Magnetic moments of In4Cr3FeO8 (R-3m)

The starting structure is that of Li4MnFe3O8 (C2/m), with Fe replaced by Cr, Li replaced by In, and Mn replaced by Fe.

VASP relaxed the atoms and the lattice in PBE+U, with PBE PAW potentials (O, Cr_pv, Fe_pv, In_d), a 520 eV cutoff, Gaussian smearing of 0.05 eV, U = 3.7 eV on Cr d, U = 5.3 eV on Fe d and 5×5×5 k-points along the computed cell's own vectors. r2SCAN was run once at that geometry, with no U, from the same starting spins. Its potential for Cr has the 3p shell in the core. The spins are collinear and spin–orbit coupling is left out, so no moment has an orbital part. An atom's moment is the part within a sphere round it, so the atoms' moments needn't add up to the cell's. In a test, such moments on V to Ni lay typically 0.2 to 0.4 μB from measured ordered moments. In a test, a search of spin orders like the one below ended with antiparallel spins for three in four known antiferromagnets, and with parallel ones for seven in eight ferromagnets.

Computing times, on virtual CPUs of a shared server
Method | k-points | Work | Runs | Total CPU time
PBE+U (VASP) | 5×5×5 | 1 cell of 16 atoms, relaxed | 6 | 2.4 h
r2SCAN (VASP) | 5×5×5 | 1 cell of 16 atoms, fixed geometry | 1 | 58 min
A total includes any relaxation, mostly from another method's geometry, and further runs for band edges, spin states, other properties or references, whose cells and meshes can differ.

The atoms moved far, or the cell changed much in shape, as it relaxed. So its bonds may not be those of the starting structure. The PBE+U formation energy is against the pure elements, each relaxed by the same method but with no U on Cr or Fe. It includes the fitted corrections of Wang et al. (2021) that the Materials Project uses: −0.687 eV for each O, −1.999 eV for each Cr and −2.256 eV for each Fe. In a test on known compounds, such values lay typically 0.05 eV per atom from measured enthalpies, and over 0.18 in one case of ten. It doesn't show whether the crystal is stable against other compounds.

Property | Method and value
Net spin moment of the 16-atom cell | PBE+U gives 4.00 μB, r2SCAN gives 4.00 μB
Formation energy | PBE+U gives −1.750 eV/atom
Volume | PBE+U gives 13.36 Å³ per atom

In PBE+U the state given has antiparallel spins that don't cancel, and a gap at the computed k-points. Its spins started with sizes of 4 μB on Cr and 5 μB on Fe. The crystal was first relaxed from a start with parallel spins, and two other patterns of signs were then tried at that geometry. The lower lay 16 meV per atom of Cr or Fe below the first state, so it was relaxed in its turn and is the one given. The first had parallel spins, with a net moment of 14.00 μB for this cell. An order that wasn't tried may lie lower. The relaxation kept the symmetry of the atoms and their starting spins. Any distortions of under 0.02 Å were then averaged out. The crystal started in the space group C2/m and ended in R-3m. That change may belong to this one state at 0 K, and need not be seen in a sample.

The crystal is trigonal, R-3m (No. 166, hexagonal axes), with a = 6.116 Å, c = 19.801 Å. These and the sites are of the conventional cell, and the computed one has 16 atoms.

Element | Site | Position | Spin moment in PBE+U (μB) | Spin moment in r2SCAN (μB)
O | 6c | 0, 0, 0.1154 | −0.04 | −0.02
O | 18h | 0.5011, 0.0022, 0.1149 | −0.11 | −0.11
Cr | 9d | 0, 1/2, 1/2 | 2.96 | 2.89
Fe | 3b | 0, 0, 1/2 | −4.26 | −4.08
In | 9e | 0, 1/2, 0 | 0.00 | 0.00
In | 3a | 0, 0, 0 | 0.00 | 0.00